Crystal record: AuGaOS (P21/c)

AuGaOS was built from CuGaOS (P21/c) by replacing Cu by Au.

The geometry is from r2SCAN (VASP, 520 eV cutoff) under symmetry constraints. Single-point runs followed with the hybrid HSE06 (VASP). Values from PBEsol (VASP) follow a separate relaxation.

Computing times, on virtual CPUs of a shared Intel Xeon server
Method | k-points | One run
r2SCAN (VASP) | 3×5×4 | not given
PBEsol (VASP) | 3×5×4 | not given
mBJ (VASP) | 3×5×4 | not given
MS2 (GPAW) | 3×5×4 | 11 min on 8 CPUs
M06-HF (VASP) | 2×3×2 | not given
HSE06 (VASP) | 2×3×2 | not given
One run is the wall time to compute the 16-atom cell from scratch, at fixed geometry with those k-points, plus any analysis of its bands, orbitals and charges, which differs between methods.

An atom moved by 1.1 Å as the cell relaxed, so its bonds may not be those that it was built with. A machine-learned potential finds that this structure, once disturbed, distorts and gains at least 9 meV per atom. The formation energy's elemental references include the S8 molecule. Optical values are for the mean permittivity over polarisations, from direct transitions, broadened by 0.1 eV or more, and lack excitons, local fields and phonons. They have a k-mesh of their own (4×8×6), which can leave them a few per cent off. For HSE06 they come from the transitions of r2SCAN, all moved by the difference between the direct gaps, which can jump by a few tenths of an eV where that gap changes its k-point or its bands. The onset of absorption is not the band gap. In tests on known crystals, it was typically 23% too low in PBEsol and 8% too low in r2SCAN, but 9% too high with the hybrid HSE06. In tests on transparent crystals, the index at 589 nm was typically 11% too high in PBEsol and 6% too high in r2SCAN, and 3 or 4% off with the hybrid HSE06.

The crystal is monoclinic, P21/c (No. 14), with a = 9.442 Å, b = 5.240 Å, c = 6.077 Å, β = 91.1°. Its sites are O 4e (0.531, 0.311, 0.124); S 4e (0.182, 0.420, 0.245); Au 4e (0.147, 0.764, 0.006); Ga 4e (0.600, 0.084, 0.339).

Property | Method and value
Band gap (eV) | r2SCAN gives 2.00, HSE06 gives 2.80, PBEsol gives 1.51
Formation energy (eV/atom) | r2SCAN gives −0.991, PBEsol gives −0.882
Volume per atom (Å³) | r2SCAN gives 18.79, PBEsol gives 18.26
Onset of strong absorption (10 per μm), in eV | r2SCAN gives 3.25, HSE06 gives 4.05, PBEsol gives 2.76
Reflectance at 589 nm (%) | r2SCAN gives 19.5, HSE06 gives 16.7, PBEsol gives 24.3
Refractive index at 589 nm | r2SCAN gives 2.58, HSE06 gives 2.38, PBEsol gives 2.94

In r2SCAN the gap is indirect. M06-HF typically makes a semiconductor's gap 4.5 eV too wide. The hybrid M06-HF in the program VASP disagrees on the band gap, giving 9.06 eV.

At 0 K, the machine-learned potential MACE-MPA-0+D3(BJ) finds a vibration that is very soft or unstable.